Computed properties of HfSO5 (Pnma)

HfSO5 was derived from TiSO5 (Pnma) by replacing Ti by Hf.

Method
PBE: plane-wave DFT (our DFT code), gave the structure
PBE0: hybrid DFT (VASP), at the PBE geometry
SevenNet-0: machine-learned potential, relaxed for itself

Computing times, on virtual CPUs of a shared Intel Xeon (Granite Rapids) server
Method | k-points | One run
PBE (our DFT code) | 2×4×4 | 3.9 min on 1 CPU
r2SCAN (our DFT code) | 2×4×4 | 2 min on 1 CPU
PBE0 (VASP) | 1×3×2 | not given
SevenNet-0 | n/a | 1.1 s on 1 CPU
One run is the wall time to compute the 28-atom cell from scratch, at fixed geometry with those k-points, plus any analysis of its bands, orbitals and charges, which differs between methods.

The formation energy's elemental references include the S8 molecule.

Properties
Band gap (eV): PBE gives 4.24, PBE0 gives 6.52
Formation energy (eV/atom): PBE gives −2.231, SevenNet-0 gives −2.344
Volume per atom (Å³): PBE gives 16.26, SevenNet-0 gives 16.02
Bulk modulus (GPa): PBE gives 105, SevenNet-0 gives 114
Harmonic-mean electron mass (m_e): PBE gives 0.949
Shear modulus (GPa): PBE gives 32, SevenNet-0 gives 38

In PBE the gap is direct; the valence edge is mainly O p; the conduction edge is mainly Hf d.

Stability
At 0 K, PBE finds it unstable, with imaginary vibration at the zone centre (down to 38i cm⁻¹).

Structure
data_HfSO5
_symmetry_space_group_name_H-M 'Pnma'
_symmetry_Int_Tables_number 62
_cell_length_a 11.689
_cell_length_b 5.578
_cell_length_c 6.983
_cell_angle_alpha 90
_cell_angle_beta 90
_cell_angle_gamma 90
loop_
_atom_site_label
_atom_site_fract_x
_atom_site_fract_y
_atom_site_fract_z
O1 0.081 0.75 0.3506
O2 0 0 0
O3 0.2243 0.25 0.9619
O4 0.3672 0.0302 0.1375
S1 0.3459 0.25 0.0258
Hf1 0.0603 0.25 0.8385

Hf has 6 O at 1.93 to 2.26 Å; S has 4 O at 1.47 to 1.49 Å.